Computed properties of ZrRhAl2 (P4/mmm)

This crystal was built from ZrCuAl2 (P4/mmm) by replacing Cu by Rh.

Method
The geometry is from r2SCAN (our DFT code, 500 eV cutoff) under symmetry constraints. Values from PBEsol (our DFT code) follow a separate relaxation.

Computing times, on virtual CPUs of a shared AMD EPYC server
Method | k-points | One run
r2SCAN (our DFT code) | 9×9×9 | 20 s on 1 CPU
PBEsol (our DFT code) | 9×9×9 | 12 s on 1 CPU
SCAN+rVV10 (VASP) | 9×9×9 | not given
SCAN (GPAW) | 9×9×9 | not given
HSE06 (our DFT code) | 7×7×7 | 31 s on 2 CPUs
HISS (our DFT code) | 7×7×7 | 33 s on 2 CPUs
RPA@r2SCAN (VASP) | n/a | not given
One run is the wall time to compute the 4-atom cell from scratch, at fixed geometry with those k-points, plus any analysis of its bands, orbitals and charges, which differs between methods. The RPA's time for a cell covers about twenty starts of its program, on the primitive cell and several k-meshes, which count as one run.

The plasma energy is the unscreened one, from the bands' slopes on the Fermi surface, which was sampled on a fine grid of its own, and not on the k-mesh. It is not the plasmon's energy, which is shifted by transitions between bands. Among metals that have been measured, Drude fits to optical data mostly come within 10% of such values for simple and noble metals. They are up to about 40% lower for transition metals and their compounds, and lower still for strongly correlated ones. The mean over directions is a root mean square. The product ρλ of resistivity and mean free path follows from the Fermi surface alone, which was sampled on a fine grid of its own, and not on the k-mesh. It assumes one mean free path λ for all electrons, and gives neither ρ nor λ by itself. The smaller it is, the less resistivity a thin film's or wire's surfaces add. As a guide to real films it is rough: among metals that have been measured, fits to resistivity against thickness match it for some, and are larger for most, at times tenfold. The mean over directions is a harmonic one, and can be far from the value in any one direction: here the values in the basal plane and along c differ by a factor of up to 2.0.

Structure
Tetragonal, P4/mmm (No. 123), with a = 3.983 Å, c = 4.133 Å
Al 2e (0, 1/2, 1/2)
Rh 1c (1/2, 1/2, 0)
Zr 1a (0, 0, 0)

Properties
Property | Method and value
Formation energy (eV/atom) | r2SCAN gives −0.675, PBEsol gives −0.632
Volume per atom (Å³) | r2SCAN gives 16.39, PBEsol gives 16.14
Drude plasma energy (mean over directions), in eV | r2SCAN gives 4.99, PBEsol gives 4.91
Resistivity times mean free path, ρλ (mean over directions), in 10⁻¹⁶ Ω m² | r2SCAN gives 11.9, PBEsol gives 11.8

It has no band gap in r2SCAN, and the states at the Fermi level are mainly Rh d and Zr d. It has none in HSE06 or HISS either.

Stability
At 0 K, PBEsol finds an imaginary vibration in a supercell of 864 atoms, which may only come from too few k-points, though PBEsol in the program VASP finds no imaginary vibration at the zone centre. The RPA's numerical error is about 5 meV per atom in a crystal with a clear gap and 15 in one without, or at times three times that, so it doesn't resolve smaller differences. In RPA@r2SCAN (VASP), at the r2SCAN geometry, this crystal's formation energy from the elements is −0.638 eV/atom.